Relaxed structures: Pb2HfTaO6

Biaxial strain was applied to Pb2HfTaO6 in the (001) plane. Positive strain is tensile. The atoms and the rest of the lattice relaxed, so that the only stress is the imposed one.

Pb2HfTaO6 (P4/mmm), -1% biaxial strain in the (001) plane, relaxed in PBEsol (VASP):
{"group": "P4/mmm", "cell": {"a": 4.038, "c": 8.194}, "sites": [["Hf", "1b", 0, 0, 0.5], ["O", "2e", 0, 0.5, 0.5], ["O", "2f", 0, 0.5, 0], ["O", "2g", 0, 0, 0.2441], ["Pb", "2h", 0.5, 0.5, 0.2544], ["Ta", "1a", 0, 0, 0]]}

Pb2HfTaO6 (P4/mmm), -0.5% biaxial strain in the (001) plane, relaxed in PBEsol (VASP):
{"group": "P4/mmm", "cell": {"a": 4.059, "c": 8.168}, "sites": [["Hf", "1b", 0, 0, 0.5], ["O", "2e", 0, 0.5, 0.5], ["O", "2f", 0, 0.5, 0], ["O", "2g", 0, 0, 0.2441], ["Pb", "2h", 0.5, 0.5, 0.2543], ["Ta", "1a", 0, 0, 0]]}

Pb2HfTaO6 (P4/mmm), +0.5% biaxial strain in the (001) plane, relaxed in PBEsol (VASP):
{"group": "P4/mmm", "cell": {"a": 4.1, "c": 8.121}, "sites": [["Hf", "1b", 0, 0, 0.5], ["O", "2e", 0, 0.5, 0.5], ["O", "2f", 0, 0.5, 0], ["O", "2g", 0, 0, 0.2441], ["Pb", "2h", 0.5, 0.5, 0.254], ["Ta", "1a", 0, 0, 0]]}

Pb2HfTaO6 (P4/mmm), +1% biaxial strain in the (001) plane, relaxed in PBEsol (VASP):
{"group": "P4/mmm", "cell": {"a": 4.12, "c": 8.099}, "sites": [["Hf", "1b", 0, 0, 0.5], ["O", "2e", 0, 0.5, 0.5], ["O", "2f", 0, 0.5, 0], ["O", "2g", 0, 0, 0.2441], ["Pb", "2h", 0.5, 0.5, 0.2539], ["Ta", "1a", 0, 0, 0]]}

Pb2HfTaO6 (P4/mmm), +1% biaxial strain in the (001) plane, other dimensions held, relaxed in PBEsol (VASP):
{"group": "P4/mmm", "cell": {"a": 4.12, "c": 8.144}, "sites": [["Hf", "1b", 0, 0, 0.5], ["O", "2e", 0, 0.5, 0.5], ["O", "2f", 0, 0.5, 0], ["O", "2g", 0, 0, 0.2439], ["Pb", "2h", 0.5, 0.5, 0.2539], ["Ta", "1a", 0, 0, 0]]}
